Crystal record: NbCrB7C (Pm)

This crystal was modelled from VCrB7C (Pm; itself made from CrB4 by substitution) by replacing V by Nb.

We optimised the atoms and lattice with plane-wave PBEsol in Quantum ESPRESSO, keeping the symmetry.

Computing times, on virtual CPUs of a shared server
Method | k-points | One run
PBEsol (Quantum ESPRESSO) | 7×11×6 | 1.9 min on 4 CPUs
r2SCAN (VASP) | 7×11×6 | not given
One run is the wall time to compute the 10-atom cell from scratch, at fixed geometry with those k-points, plus any analysis of its bands, orbitals and charges, which differs between methods.

The density of states is a broadened average over interpolated bands, and can be 20% or more from the value at the Fermi level itself. The properties listed below are for a state with no moment on Cr. The formation energy's elemental references include diamond-cubic C.

The crystal is monoclinic (Pm). Its primitive cell in POSCAR format:
NbCrB7C
1.0
4.8803 0 0.005
0 2.8833 0
-0.0507 0 5.6359
B C Nb Cr
7 1 1 1
Direct
0.6912 0.5 0.8557
0.3092 0.5 0.1433
0.1491 0 0.6407
0.8342 0 0.3553
0.7202 0.5 0.1636
0.2865 0.5 0.8398
0.2 0 0.3198
0.7996 0 0.6795
0.5041 0.5 0.503
0.006 0 0.9992

Property | PBEsol
Formation energy (eV/atom) | −0.083
Volume per atom (Å³) | 7.93
Density of states at E_F (states/eV per atom) | 0.14

It has no band gap in PBEsol, and the states at the Fermi level are mainly Cr d, B p and Nb d. The machine-learned potential MACE-MPA-0 has no result, as it relaxes the crystal to another structure.